Relaxed structures: CuP2

Shear strain was applied to CuP2 between [010] and [001]. The strain is the decrease of the right angle between them, in hundredths of a radian. Only the atoms relaxed in the strained cells.

CuP2 (P21/c), relaxed in PBE (VASP):
{"group": "P2_1/c", "cell": {"a": 5.812, "b": 4.832, "c": 7.551, "beta": 112.62}, "sites": [["Cu", "4e", 0.1471, 0.5373, 0.4191], ["P", "4e", 0.2461, 0.2224, 0.699], ["P", "4e", 0.4066, 0.6153, 0.0805]]}

CuP2 (P21/c), +0.75% shear strain between [010] and [001], relaxed in PBE (VASP):
{"group": "P-1", "cell": {"a": 4.83, "b": 5.812, "c": 7.549, "alpha": 112.58, "beta": 90.3, "gamma": 90.17}, "sites": [["Cu", "2i", 0.0366, 0.7724, 0.9187], ["Cu", "2i", 0.4624, 0.2716, 0.4191], ["P", "2i", 0.1152, 0.1743, 0.5809], ["P", "2i", 0.2226, 0.5481, 0.3012], ["P", "2i", 0.2781, 0.0463, 0.8009], ["P", "2i", 0.3845, 0.6734, 0.0799]]}

CuP2 (P21/c), +1.5% shear strain between [010] and [001], relaxed in PBE (VASP):
{"group": "P-1", "cell": {"a": 4.83, "b": 5.812, "c": 7.549, "alpha": 112.58, "beta": 90.61, "gamma": 90.33}, "sites": [["Cu", "2i", 0.0363, 0.7729, 0.9184], ["Cu", "2i", 0.4619, 0.2712, 0.4192], ["P", "2i", 0.115, 0.1747, 0.5814], ["P", "2i", 0.2229, 0.549, 0.3014], ["P", "2i", 0.2785, 0.0454, 0.8007], ["P", "2i", 0.3843, 0.673, 0.0794]]}

CuP2 (P21/c), +2.25% shear strain between [010] and [001], relaxed in PBE (VASP):
{"group": "P-1", "cell": {"a": 4.83, "b": 5.812, "c": 7.549, "alpha": 112.58, "beta": 90.91, "gamma": 90.5}, "sites": [["Cu", "2i", 0.0359, 0.7733, 0.9181], ["Cu", "2i", 0.4613, 0.2708, 0.4193], ["P", "2i", 0.1149, 0.1751, 0.5818], ["P", "2i", 0.2233, 0.55, 0.3016], ["P", "2i", 0.2789, 0.0445, 0.8005], ["P", "2i", 0.3841, 0.6725, 0.0789]]}
